Computed properties of Cu4In4TeSe3S4 (P1)

Cu4In4TeSe3S4 was built from CuInSe2 (I-42d) by replacing 50% of the Se by S in an ordered pattern, then rearranging the Cu and In atoms into a pattern of space group P1, then replacing 25% of the Se by Te in an ordered pattern.

The geometry is from PBEsol (420 eV cutoff). Values from the hybrid HSE06 and the hybrid B3LYP+SOC follow a separate relaxation.

Computing times, on virtual CPUs of a shared AMD EPYC server
Method | k-points | One run
PBEsol | 4×4×3 | 2.2 min on 1 CPU
r2SCAN | 4×4×3 | 88 s on 2 CPUs
HSE06 | 3×3×2 | 2.9 min on 2 CPUs
B3LYP+SOC | 3×3×2 | 9.3 min on 16 CPUs
One run is the wall time to compute the 16-atom cell from scratch, at fixed geometry with those k-points, plus any analysis of its bands, orbitals and charges, which differs between methods. Semilocal runs correct the energies, forces and stresses of HSE06 and B3LYP+SOC for a coarse k-mesh, and a single run's time leaves them out.

The formation energy's elemental references include the S8 molecule. B3LYP is a global hybrid with parameters that were fitted to molecules. The HSE06 k-mesh is coarse, which can put its gap about 0.1 eV off.

The crystal is triclinic (P1). Its primitive cell in extended XYZ format, in Å:
16
Lattice="-2.8526 -2.8372 -5.6507 -2.8317 -2.8674 5.6555 -5.6857 5.7061 -0.0256" pbc="T T T"
Cu -5.546 -2.975 2.819
Cu -5.788 5.544 0.048
Cu -2.99 -2.53 -0.19
Cu -5.705 0.093 -5.561
In -8.406 0.116 -2.779
In -5.481 -0.174 -0.08
In -5.93 2.821 -2.639
In -2.757 -0.047 2.667
S -1.533 -1.26 -1.304
S -7.165 -1.585 -1.35
S -4.268 -1.656 1.464
S -7.12 1.467 -4.424
Te -7.266 1.526 1.223
Se -4.156 -1.295 -4.35
Se -4.329 -4.289 -1.187
Se -4.023 1.449 -1.459

Band gap (eV): PBEsol gives 0.00, HSE06 gives 0.55
Formation energy (eV/atom): PBEsol gives −0.394, HSE06 gives −0.545
Volume per atom (Å³): PBEsol gives 22.92, HSE06 gives 23.82, B3LYP+SOC gives 25.38
Harmonic-mean electron mass (m_e): HSE06 gives 0.110

It has no band gap in PBEsol.

At 0 K, r2SCAN in a DFT program finds no imaginary vibration at the zone centre. Its PBEsol energy of mixing from CuInSeS and CuInTeS in the P1 structure is +10 meV/atom.